Relaxed structures: TaNO

Shear strain was applied to TaNO between [100] and [010]. The strain is the decrease of the right angle between them, in hundredths of a radian. Only the atoms relaxed in the strained cells.

TaNO (C2/m), relaxed in r2SCAN (VASP):
{"group": "C2/m", "cell": {"a": 13.087, "b": 3.864, "c": 6.732, "beta": 107.66}, "sites": [["N", "4i", 0.0543, 0, 0.863], ["N", "4i", 0.2414, 0.5, 0.8524], ["O", "4i", 0.1349, 0.5, 0.2105], ["O", "4i", 0.1403, 0, 0.5065], ["Ta", "4i", 0.1023, 0, 0.2076], ["Ta", "4i", 0.1886, 0, 0.8049]]}

TaNO (C2/m), +0.75% shear strain between [100] and [010], relaxed in r2SCAN (VASP):
{"group": "P-1", "cell": {"a": 3.864, "b": 6.732, "c": 6.809, "alpha": 106.92, "beta": 106.05, "gamma": 90.13}, "sites": [["N", "2i", 0.0552, 0.863, 0.1085], ["N", "2i", 0.2584, 0.1476, 0.5171], ["O", "2i", 0.1428, 0.5065, 0.2806], ["O", "2i", 0.3635, 0.7895, 0.7301], ["Ta", "2i", 0.1043, 0.2076, 0.2046], ["Ta", "2i", 0.1894, 0.8049, 0.3771]]}

TaNO (C2/m), +0.75% shear strain between [100] and [010], relaxed in PBEsol (VASP):
{"group": "P-1", "cell": {"a": 3.866, "b": 6.698, "c": 6.794, "alpha": 106.88, "beta": 106.1, "gamma": 90.13}, "sites": [["N", "2i", 0.0554, 0.8622, 0.1086], ["N", "2i", 0.2587, 0.1473, 0.5177], ["O", "2i", 0.1437, 0.5058, 0.2825], ["O", "2i", 0.3634, 0.791, 0.7299], ["Ta", "2i", 0.1046, 0.205, 0.205], ["Ta", "2i", 0.1906, 0.8053, 0.3795]]}

TaNO (C2/m), +1.5% shear strain between [100] and [010], relaxed in r2SCAN (VASP):
{"group": "P-1", "cell": {"a": 3.864, "b": 6.732, "c": 6.795, "alpha": 106.92, "beta": 105.66, "gamma": 90.26}, "sites": [["N", "2i", 0.0563, 0.863, 0.1085], ["N", "2i", 0.2581, 0.1476, 0.5171], ["O", "2i", 0.1453, 0.5065, 0.2805], ["O", "2i", 0.362, 0.7895, 0.73], ["Ta", "2i", 0.1062, 0.2076, 0.2046], ["Ta", "2i", 0.1903, 0.8049, 0.3771]]}

TaNO (C2/m), +1.5% shear strain between [100] and [010], relaxed in PBEsol (VASP):
{"group": "P-1", "cell": {"a": 3.866, "b": 6.698, "c": 6.78, "alpha": 106.87, "beta": 105.7, "gamma": 90.26}, "sites": [["N", "2i", 0.0565, 0.8622, 0.1086], ["N", "2i", 0.2584, 0.1473, 0.5177], ["O", "2i", 0.1462, 0.5058, 0.2824], ["O", "2i", 0.3618, 0.791, 0.7298], ["Ta", "2i", 0.1066, 0.205, 0.205], ["Ta", "2i", 0.1915, 0.8053, 0.3794]]}

TaNO (C2/m), +2.25% shear strain between [100] and [010], relaxed in r2SCAN (VASP):
{"group": "P-1", "cell": {"a": 3.864, "b": 6.732, "c": 6.781, "alpha": 106.91, "beta": 105.26, "gamma": 90.39}, "sites": [["N", "2i", 0.0572, 0.8631, 0.1085], ["N", "2i", 0.2579, 0.1476, 0.5171], ["O", "2i", 0.1477, 0.5065, 0.2804], ["O", "2i", 0.3604, 0.7894, 0.7299], ["Ta", "2i", 0.1082, 0.2076, 0.2046], ["Ta", "2i", 0.1911, 0.8049, 0.3771]]}

TaNO (C2/m), +2.25% shear strain between [100] and [010], relaxed in PBEsol (VASP):
{"group": "P-1", "cell": {"a": 3.866, "b": 6.698, "c": 6.767, "alpha": 106.87, "beta": 105.31, "gamma": 90.39}, "sites": [["N", "2i", 0.0576, 0.8623, 0.1085], ["N", "2i", 0.2582, 0.1473, 0.5177], ["O", "2i", 0.1487, 0.5058, 0.2822], ["O", "2i", 0.3602, 0.7909, 0.7297], ["Ta", "2i", 0.1086, 0.205, 0.2049], ["Ta", "2i", 0.1924, 0.8053, 0.3794]]}
